Sr3Mg3FeBi4 (P63mc)

The starting structure is that of Na3Sr3GaSb4 (P63mc), with Ga replaced by Fe, Sb replaced by Bi, and Na replaced by Mg.

VASP relaxed the atoms and the lattice in PBE, with PBE PAW potentials (Mg, Fe_pv, Sr_sv, Bi), a 520 eV cutoff, Gaussian smearing of 0.1 eV and 3×3×3 k-points along the computed cell's own vectors. The spins are collinear and spin–orbit coupling is left out, so no moment has an orbital part. An atom's moment is the part within a sphere round it, so the atoms' moments needn't add up to the cell's. In a test, such moments on V to Ni lay typically 0.2 to 0.4 μB from measured ordered moments. In a test, a search of spin orders like the one below ended with antiparallel spins for three in four known antiferromagnets, and with parallel ones for seven in eight ferromagnets.

Computing times, on virtual CPUs of a shared Intel Xeon server
Method | k-points | Work | Runs | Total CPU time
PBE (VASP) | 3×3×3 | 1 cell of 22 atoms, relaxed | 4 | 3.5 h
A total includes any relaxation, mostly from another method's geometry, and further runs for band edges, spin states, other properties or references, whose cells and meshes can differ.

The PBE formation energy is against the pure elements, each relaxed by the same method, and has no fitted corrections. In a test on known compounds, such values lay typically 0.05 eV per atom from measured enthalpies, and over 0.18 in one case of ten. It doesn't show whether the crystal is stable against other compounds.

Net spin moment of the 22-atom cell: PBE gives 4.56 μB
Formation energy: PBE gives −0.370 eV/atom
Volume: PBE gives 31.60 Å³ per atom

In PBE the state given has parallel spins, and no gap or one of under 0.1 eV. Its spins started with sizes of 3 μB on Fe. The crystal was first relaxed from a start with parallel spins, and one other pattern of signs was then tried at that geometry. The first state is the one given. The other had antiparallel spins that cancel, and lay 114 meV per atom of Fe above it. An order that wasn't tried may lie lower. The relaxation kept the symmetry of the atoms and their starting spins. Any distortions of under 0.02 Å were then averaged out.

The crystal is hexagonal, P63mc (No. 186), with a = 9.995 Å, c = 8.034 Å. These and the sites are of the conventional cell, and the computed one has 22 atoms.

Element | Site | Position | Spin moment in PBE (μB)
Mg | 6c | 0.1418, 0.2837, 0.4527 | −0.01
Fe | 2b | 1/3, 2/3, 0.1067 | 2.64
Sr | 6c | 0.5251, 0.0501, 0.2849 | −0.04
Bi | 2b | 1/3, 2/3, 0.4723 | 0.02
Bi | 6c | 0.1738, 0.3475, 0.0782 | 0.01